Relaxed structures: SnGe2Si3N8

One point defect at a time was put into SnGe2Si3N8: N vacancy (site 6 of 8); Ge vacancy (site 2 of 2). The perfect cell has 28 atoms. Its lattice was held, and the atoms relaxed.

SnGe2Si3N8 (Pm), relaxed in r2SCAN (VASP):
{"group": "Pm", "cell": {"a": 7.865, "b": 3.04, "c": 7.985, "beta": 118.79}, "sites": [["Ge", "1a", 0.1602, 0, 0.7637], ["Ge", "1b", 0.4083, 0.5, 0.1766], ["N", "1a", 0.3134, 0, 0.649], ["N", "1a", 0.3362, 0, 0.0257], ["N", "1a", 0.6947, 0, 0.6358], ["N", "1a", 0.973, 0, 0.3143], ["N", "1b", 0.0137, 0.5, 0.7017], ["N", "1b", 0.2894, 0.5, 0.3321], ["N", "1b", 0.675, 0.5, 0.3341], ["N", "1b", 0.7108, 0.5, 0.006], ["Si", "1a", 0.2237, 0, 0.4037], ["Si", "1b", 0.7627, 0.5, 0.5777], ["Si", "1b", 0.839, 0.5, 0.2479], ["Sn", "1a", 0.5999, 0, 0.8316]]}

SnGe2Si3N8 (Pm), relaxed in PBEsol (VASP):
{"group": "Pm", "cell": {"a": 7.862, "b": 3.043, "c": 7.987, "beta": 118.7}, "sites": [["Ge", "1a", 0.1582, 0, 0.7621], ["Ge", "1b", 0.4083, 0.5, 0.1746], ["N", "1a", 0.3135, 0, 0.6495], ["N", "1a", 0.3373, 0, 0.0236], ["N", "1a", 0.6904, 0, 0.6347], ["N", "1a", 0.9749, 0, 0.3168], ["N", "1b", 0.0116, 0.5, 0.7017], ["N", "1b", 0.2903, 0.5, 0.331], ["N", "1b", 0.674, 0.5, 0.3333], ["N", "1b", 0.7155, 0.5, 0.0071], ["Si", "1a", 0.2262, 0, 0.4042], ["Si", "1b", 0.7595, 0.5, 0.5773], ["Si", "1b", 0.841, 0.5, 0.25], ["Sn", "1a", 0.5993, 0, 0.834]]}

A neutral N vacancy (site 6 of 8) in SnGe2Si3N8 (Pm), 28-atom cell, spin-polarized, relaxed in r2SCAN (VASP):
27
Lattice="0 -6.0798 0 7.984 0 0.1181 -3.8894 3.0399 6.8358" pbc="T T T"
N 5.368 -3.04 0.307
N 5.364 0 0.272
Si 5.406 -4.589 1.224
Si 5.406 -1.491 1.224
Si 2.399 -4.454 1.66
Si 2.399 -1.626 1.66
N -1.163 -4.656 2.045
N -1.163 -1.424 2.045
N 1.63 -3.04 2.192
N 3.999 -4.581 2.301
N 3.999 -1.499 2.301
Sn 0.273 0 2.49
Sn -0.33 -3.04 2.799
Ge 4.252 -1.516 4.157
Ge 4.252 1.516 4.157
N 5.198 -3.04 4.635
N 0.189 0 4.619
N 5.129 0 4.7
N 0.113 -3.04 4.76
N 2.555 -1.521 4.949
N 2.555 1.521 4.949
Si 1.717 -3.04 5.382
Si 1.73 0 5.41
Ge -1.338 0 5.648
Ge -1.384 -3.04 5.78
N -1.472 -1.5 6.765
N -1.472 1.5 6.765

A neutral N vacancy (site 6 of 8) in SnGe2Si3N8 (Pm), 28-atom cell, spin-polarized, relaxed in PBEsol (VASP):
27
Lattice="0 -6.085 0 7.986 0 0.1258 -3.8838 3.0425 6.8353" pbc="T T T"
N 5.366 -3.043 0.304
N 5.361 0 0.264
Si 5.404 -4.593 1.22
Si 5.404 -1.492 1.22
Si 2.393 -4.463 1.68
Si 2.393 -1.622 1.68
N 6.823 -4.665 2.165
N 1.625 -3.043 2.22
N 6.823 -1.42 2.165
N 4.005 -4.586 2.31
N 4.005 -1.499 2.31
Sn 0.27 0 2.5
Sn -0.347 -3.043 2.802
Ge 4.271 -1.517 4.161
Ge 4.271 1.517 4.161
N 5.22 -3.043 4.635
N 0.19 0 4.621
N 5.143 0 4.712
N 0.113 -3.043 4.758
N 2.567 -1.522 4.939
N 2.567 1.522 4.939
Si 1.726 -3.043 5.366
Si 1.741 0 5.403
Ge -1.331 0 5.662
Ge -1.375 -3.043 5.791
N -1.471 -1.502 6.776
N -1.471 1.502 6.776

A neutral Ge vacancy (site 2 of 2) in SnGe2Si3N8 (Pm), 28-atom cell, spin-polarized, relaxed in r2SCAN (VASP):
27
Lattice="0 -6.0798 0 7.984 0 0.1181 -3.8894 3.0399 6.8358" pbc="T T T"
N 5.403 -3.044 0.275
N 5.403 0.004 0.275
Si 5.468 -4.56 1.135
Si 5.385 -1.52 1.179
Si 2.258 -4.56 1.748
Si 2.357 -1.52 1.714
N 6.901 -1.52 1.926
N 6.867 -4.56 2.042
N 3.982 -4.56 2.058
N 1.625 -3.029 2.222
N 1.625 -0.011 2.222
N 4.022 -1.52 2.268
Sn -0.394 -3.014 2.894
Sn -0.394 -0.026 2.894
Ge 4.318 -1.52 4.116
N 5.513 -2.875 4.443
N 5.513 -0.165 4.443
N 0.17 -3.018 4.82
N 0.17 -0.022 4.82
N 2.459 1.52 4.918
N 2.647 -1.52 4.985
Si 1.785 -3.024 5.392
Si 1.785 -0.016 5.392
Ge -1.395 -3.031 5.804
Ge -1.395 -0.009 5.804
N -1.532 1.52 6.806
N -1.542 -1.52 6.852

A neutral Ge vacancy (site 2 of 2) in SnGe2Si3N8 (Pm), 28-atom cell, spin-polarized, relaxed in PBEsol (VASP):
27
Lattice="0 -6.085 0 7.986 0 0.1258 -3.8838 3.0425 6.8353" pbc="T T T"
N 2.307 -4.564 0.056
N 5.417 -3.04 0.244
N 5.417 -0.002 0.244
Si 5.444 -4.564 1.125
Si 5.387 -1.521 1.151
Si 2.296 -4.564 1.81
Si 2.35 -1.521 1.753
N 6.908 -1.521 1.915
N 6.885 -4.564 2.004
N 4.001 -4.564 2.06
N 1.616 -3.031 2.279
N 4.033 -1.521 2.268
N 1.616 -0.012 2.279
Sn -0.439 -3.022 2.906
Sn -0.439 -0.021 2.906
Ge 4.334 -1.521 4.111
N -2.438 -2.866 4.32
N -2.438 -0.176 4.32
N 0.157 -3.007 4.832
N 0.157 -0.036 4.832
N 2.517 1.521 4.898
N 2.656 -1.521 4.951
Si 1.815 -3.047 5.35
Si 1.815 0.005 5.35
Ge -1.403 -3.026 5.836
Ge -1.403 -0.017 5.836
N -1.546 1.521 6.834
